Relaxed structures: CdSiAs2

In CdSiAs2, one Cd atom in 8 was replaced by Mn, Sn or Pb. All runs used one cell of 32 atoms, in which the atoms and the lattice relaxed.

Mn substituting for Cd in CdSiAs2 (I-42d), 1 in 8, spin-polarized, relaxed in r2SCAN:
{"group": "I-4", "cell": {"a": 8.352, "c": 21.805}, "sites": [["As", "8g", 0.0192, 0.2298, 0.1869], ["As", "8g", 0.0195, 0.7312, 0.4365], ["As", "8g", 0.02, 0.7291, 0.9379], ["As", "8g", 0.0227, 0.2358, 0.6907], ["Cd", "2a", 0, 0, 0], ["Cd", "2b", 0, 0, 0.5], ["Cd", "2c", 0, 0.5, 0.25], ["Cd", "8g", 0.2454, 0.7485, 0.6262], ["Mn", "2d", 0, 0.5, 0.75], ["Si", "4e", 0, 0, 0.2494], ["Si", "4f", 0, 0.5, 0.0011], ["Si", "8g", 0.249, 0.2509, 0.6254]]}

Mn substituting for Cd in CdSiAs2 (I-42d), 1 in 8, spin-polarized, relaxed in PBEsol:
{"group": "I-4", "cell": {"a": 8.288, "c": 21.816}, "sites": [["As", "8g", 0.0172, 0.7335, 0.436], ["As", "8g", 0.0173, 0.2314, 0.1867], ["As", "8g", 0.0183, 0.7304, 0.9381], ["As", "8g", 0.0222, 0.2398, 0.6919], ["Cd", "2a", 0, 0, 0], ["Cd", "2b", 0, 0, 0.5], ["Cd", "2c", 0, 0.5, 0.25], ["Cd", "8g", 0.2435, 0.7474, 0.6267], ["Mn", "2d", 0, 0.5, 0.75], ["Si", "4e", 0, 0, 0.2491], ["Si", "4f", 0, 0.5, 0.0017], ["Si", "8g", 0.2486, 0.2513, 0.6255]]}

Sn substituting for Cd in CdSiAs2 (I-42d), 1 in 8, spin-polarized, relaxed in r2SCAN:
{"group": "I-4", "cell": {"a": 8.472, "c": 21.685}, "sites": [["As", "8g", 0.0203, 0.7287, 0.4381], ["As", "8g", 0.0208, 0.7299, 0.9373], ["As", "8g", 0.021, 0.2297, 0.188], ["As", "8g", 0.0212, 0.2205, 0.6846], ["Cd", "2a", 0, 0, 0], ["Cd", "2b", 0, 0, 0.5], ["Cd", "2c", 0, 0.5, 0.25], ["Cd", "8g", 0.2468, 0.7505, 0.1243], ["Si", "4e", 0, 0, 0.2501], ["Si", "4f", 0, 0.5, 0.5007], ["Si", "8g", 0.2475, 0.2508, 0.1243], ["Sn", "2d", 0, 0.5, 0.75]]}

Sn substituting for Cd in CdSiAs2 (I-42d), 1 in 8, spin-polarized, relaxed in PBEsol:
{"group": "I-4", "cell": {"a": 8.403, "c": 21.759}, "sites": [["As", "8g", 0.0172, 0.2224, 0.6852], ["As", "8g", 0.0178, 0.7313, 0.4376], ["As", "8g", 0.019, 0.7311, 0.9379], ["As", "8g", 0.0197, 0.2323, 0.1877], ["Cd", "2a", 0, 0, 0], ["Cd", "2b", 0, 0, 0.5], ["Cd", "2c", 0, 0.5, 0.25], ["Cd", "8g", 0.2456, 0.7518, 0.124], ["Si", "4e", 0, 0, 0.2486], ["Si", "4f", 0, 0.5, 0.0001], ["Si", "8g", 0.2481, 0.2501, 0.1242], ["Sn", "2d", 0, 0.5, 0.75]]}

Pb substituting for Cd in CdSiAs2 (I-42d), 1 in 8, relaxed in r2SCAN:
{"group": "I-4", "cell": {"a": 8.483, "c": 21.756}, "sites": [["As", "8g", 0.0206, 0.7267, 0.4394], ["As", "8g", 0.0209, 0.2147, 0.6813], ["As", "8g", 0.0213, 0.2294, 0.1885], ["As", "8g", 0.0214, 0.7306, 0.9366], ["Cd", "2a", 0, 0, 0], ["Cd", "2b", 0, 0, 0.5], ["Cd", "2c", 0, 0.5, 0.25], ["Cd", "8g", 0.2441, 0.7488, 0.1235], ["Pb", "2d", 0, 0.5, 0.75], ["Si", "4e", 0, 0, 0.2513], ["Si", "4f", 0, 0.5, 0.5021], ["Si", "8g", 0.2464, 0.2529, 0.1239]]}

Pb substituting for Cd in CdSiAs2 (I-42d), 1 in 8, relaxed in PBEsol:
{"group": "I-4", "cell": {"a": 8.418, "c": 21.795}, "sites": [["As", "8g", 0.0186, 0.7286, 0.4394], ["As", "8g", 0.0187, 0.2158, 0.6812], ["As", "8g", 0.0199, 0.2313, 0.1886], ["As", "8g", 0.0199, 0.7324, 0.9368], ["Cd", "2a", 0, 0, 0], ["Cd", "2b", 0, 0, 0.5], ["Cd", "2c", 0, 0.5, 0.25], ["Cd", "8g", 0.2433, 0.7494, 0.1235], ["Pb", "2d", 0, 0.5, 0.75], ["Si", "4e", 0, 0, 0.251], ["Si", "4f", 0, 0.5, 0.5021], ["Si", "8g", 0.2462, 0.253, 0.1239]]}
